Relaxed structures: Hg6S3Se2Te

One point defect at a time was put into Hg6S3Se2Te: S vacancy (site 3 of 3); Hg vacancy (site 5 of 6); S-on-Se antisite (site 1 of 2). The perfect cell has 36 atoms. Its lattice was held, and the atoms relaxed.

A neutral S vacancy (site 3 of 3) in Hg6S3Se2Te (P3m1), 36-atom cell, relaxed in PBE (VASP):
{"group": "P31m", "cell": {"a": 7.587, "c": 21.539}, "sites": [["Hg", "1a", 0, 0, 0.3393], ["Hg", "1a", 0, 0, 0.7475], ["Hg", "2b", "1/3", "2/3", 0.3418], ["Hg", "2b", "1/3", "2/3", 0.8596], ["Hg", "3c", 0, 0.3242, 0.9927], ["Hg", "3c", 0, 0.3397, 0.5117], ["Hg", "3c", 0, 0.5849, 0.6655], ["Hg", "3c", 0, 0.6643, 0.1511], ["S", "2b", "1/3", "2/3", 0.7162], ["S", "3c", 0, 0.6619, 0.0342], ["S", "3c", 0, 0.6695, 0.5515], ["Se", "3c", 0, 0.3032, 0.8693], ["Se", "3c", 0, 0.3317, 0.3879], ["Te", "1a", 0, 0, 0.2089], ["Te", "2b", "1/3", "2/3", 0.2108]]}

A neutral Hg vacancy (site 5 of 6) in Hg6S3Se2Te (P3m1), 36-atom cell, relaxed in PBE (VASP):
{"group": "P31m", "cell": {"a": 7.587, "c": 21.539}, "sites": [["Hg", "1a", 0, 0, 0.1505], ["Hg", "2b", "1/3", "2/3", 0.1494], ["Hg", "2b", "1/3", "2/3", 0.6744], ["Hg", "3c", 0, 0.3333, 0.3466], ["Hg", "3c", 0, 0.335, 0.8176], ["Hg", "3c", 0, 0.6677, 0.9915], ["Hg", "3c", 0, 0.6787, 0.5215], ["S", "1a", 0, 0, 0.0325], ["S", "1a", 0, 0, 0.5554], ["S", "2b", "1/3", "2/3", 0.0316], ["S", "2b", "1/3", "2/3", 0.5482], ["S", "3c", 0, 0.3397, 0.7019], ["Se", "3c", 0, 0.6667, 0.388], ["Se", "3c", 0, 0.6688, 0.8677], ["Te", "3c", 0, 0.3342, 0.21]]}

A neutral S-on-Se antisite (site 1 of 2) in Hg6S3Se2Te (P3m1), 36-atom cell, relaxed in PBE (VASP):
{"group": "P31m", "cell": {"a": 7.587, "c": 21.539}, "sites": [["Hg", "1a", 0, 0, 0.5094], ["Hg", "1a", 0, 0, 0.9963], ["Hg", "2b", "1/3", "2/3", 0.5114], ["Hg", "2b", "1/3", "2/3", 0.9962], ["Hg", "3c", 0, 0.3318, 0.6683], ["Hg", "3c", 0, 0.3319, 0.1529], ["Hg", "3c", 0, 0.6666, 0.8256], ["Hg", "3c", 0, 0.6777, 0.3438], ["S", "1a", 0, 0, 0.3867], ["S", "3c", 0, 0.332, 0.547], ["S", "3c", 0, 0.3335, 0.0337], ["S", "3c", 0, 0.6659, 0.705], ["Se", "1a", 0, 0, 0.8704], ["Se", "2b", "1/3", "2/3", 0.3854], ["Se", "2b", "1/3", "2/3", 0.8704], ["Te", "3c", 0, 0.6665, 0.2105]]}
